Relaxed structures: HfNbC2

The outermost plane of Nb on both faces of a (11-20) film of HfNbC2 was replaced by V, Ta or W. The film has 20 atoms in its cell. They relaxed, at the in-plane lattice that an earlier step gave it.

A (11-20) film of HfNbC2, about 8 Å thick ({110} on the underlying cubic axes), relaxed in PBE (GPAW):
20
Lattice="5.5971 0 0 -1.8537 5.2622 0 0 0 19.4395" pbc="T T F"
C 1.045 1.296 6.534
C 2.699 3.966 6.534
Hf -0.927 2.631 6.589
Nb 2.799 0 6.737
Nb 1.872 2.631 8.026
Hf 0 0 8.079
C 3.712 1.321 8.063
C 0.031 3.941 8.063
Nb 2.799 0 9.72
C 0.974 1.323 9.72
Hf -0.927 2.631 9.72
C 2.77 3.939 9.72
Hf 0 0 11.36
C 3.712 1.321 11.377
Nb 1.872 2.631 11.414
C 0.031 3.941 11.377
Nb 2.799 0 12.703
C 1.045 1.296 12.905
Hf -0.927 2.631 12.85
C 2.699 3.966 12.905

A (11-20) film of HfNbC2, about 8 Å thick ({110} on the underlying cubic axes), with V for the outermost Nb, relaxed in PBE (GPAW):
20
Lattice="5.5971 0 0 -1.8537 5.2622 0 0 0 19.3714" pbc="T T F"
C 1.147 1.225 6.519
C 2.596 4.037 6.519
Hf -0.927 2.631 6.56
V 2.799 0 6.856
Hf 0 0 8.041
C 3.716 1.325 8.023
Nb 1.872 2.631 8.001
C 0.027 3.937 8.023
Nb 2.799 0 9.686
C 0.981 1.32 9.686
Hf -0.927 2.631 9.686
C 2.763 3.942 9.686
Hf 0 0 11.33
C 3.716 1.325 11.349
C 0.027 3.937 11.349
Nb 1.872 2.631 11.371
V 2.799 0 12.515
Hf -0.927 2.631 12.811
C 1.147 1.225 12.852
C 2.596 4.037 12.852

A (11-20) film of HfNbC2, about 8 Å thick ({110} on the underlying cubic axes), with Ta for the outermost Nb, relaxed in PBE (GPAW):
20
Lattice="5.5971 0 0 -1.8537 5.2622 0 0 0 19.3714" pbc="T T F"
C 1.057 1.285 6.49
Hf -0.927 2.631 6.547
C 2.686 3.977 6.49
Ta 2.799 0 6.708
Hf 0 0 8.045
C 3.714 1.324 8.027
Nb 1.872 2.631 7.997
C 0.029 3.939 8.027
Nb 2.799 0 9.686
C 0.974 1.325 9.686
Hf -0.927 2.631 9.686
C 2.77 3.938 9.686
Hf 0 0 11.327
C 3.714 1.324 11.345
C 0.029 3.939 11.345
Nb 1.872 2.631 11.375
Ta 2.799 0 12.664
Hf -0.927 2.631 12.825
C 1.057 1.285 12.882
C 2.686 3.977 12.882

A (11-20) film of HfNbC2, about 8 Å thick ({110} on the underlying cubic axes), with W for the outermost Nb, relaxed in PBE (GPAW):
20
Lattice="5.5971 0 0 -1.8537 5.2622 0 0 0 19.3714" pbc="T T F"
C 1.13 1.223 6.477
C 2.614 4.039 6.477
Hf -0.927 2.631 6.554
W 2.799 0 6.819
Hf 0 0 8.049
C 3.72 1.329 8.037
Nb 1.872 2.631 8.026
C 0.024 3.933 8.037
Nb 2.799 0 9.686
C 0.968 1.331 9.686
Hf -0.927 2.631 9.686
C 2.775 3.931 9.686
Hf 0 0 11.323
C 3.72 1.329 11.334
Nb 1.872 2.631 11.346
C 0.024 3.933 11.334
W 2.799 0 12.553
Hf -0.927 2.631 12.817
C 1.13 1.223 12.894
C 2.614 4.039 12.894
